TaNb6MoC4 (P3m1)

The starting structure is that of Nb2C (P-3m1), with 1/8 of the Nb replaced by Ta and 1/8 of the Nb replaced by Mo in one ordered arrangement.

The geometry is from r2SCAN (our DFT code, 500 eV cutoff) under symmetry constraints. Values from the hybrid HSE06 (our DFT code), PBEsol (our DFT code) and the machine-learned potential PET-OMAD-S follow a separate relaxation.

Computing times, on virtual CPUs of a shared AMD EPYC server
Method | k-points | One run
r2SCAN (our DFT code) | 12×12×2 | 74 s on 1 CPU
r2SCAN (VASP) | 12×12×2 | not given
PBEsol (our DFT code) | 12×12×2 | 39 s on 1 CPU
OFR2 (VASP) | 12×12×2 | not given
r2SCAN+SOC (our DFT code) | 12×12×2 | 85 s on 2 CPUs
HSE06 (our DFT code) | 11×11×2 | 58 s on 6 CPUs
PET-OMAD-S | n/a | under 1 s on 1 CPU
One run is the wall time to compute the 12-atom cell from scratch, at fixed geometry with those k-points, plus any analysis of its bands, orbitals and charges, which differs between methods.

The formation energy's elemental references include diamond-cubic C. HSE06 tends to make a metal's bands too wide and its moments too large, so a GGA is often nearer to measurement. The density of states is a broadened average over interpolated bands, and can be 20% or more from the value at the Fermi level itself.

Trigonal, P3m1 (No. 156), with a = 3.123 Å, c = 19.704 Å
C 1b (1/3, 2/3, 0.0011), 1b (1/3, 2/3, 0.2551), 1b (1/3, 2/3, 0.4951), 1b (1/3, 2/3, 0.7477)
Nb 1a (0, 0, 0.1911), 1c (2/3, 1/3, 0.0644), 1a (0, 0, 0.6843), 1c (2/3, 1/3, 0.5579), 1a (0, 0, 0.9377), 1c (2/3, 1/3, 0.8109)
Mo 1a (0, 0, 0.4372)
Ta 1c (2/3, 1/3, 0.3176)

At 0 K, PET-OMAD-S finds no imaginary vibration in a supercell of 48 atoms.

Formation energy (eV/atom): r2SCAN gives −0.579, HSE06 gives −0.623, PBEsol gives −0.526, PET-OMAD-S gives −0.512
Volume per atom (Å³): r2SCAN gives 13.87, HSE06 gives 13.66, PBEsol gives 13.59, PET-OMAD-S gives 13.58
Bulk modulus (GPa): PET-OMAD-S gives 202
Density of states within 0.4 eV of E_F (states/eV per atom): r2SCAN gives 0.39, HSE06 gives 0.28, PBEsol gives 0.46

It has no band gap in r2SCAN, and the states at the Fermi level are mainly Nb d. It has none in HSE06 either.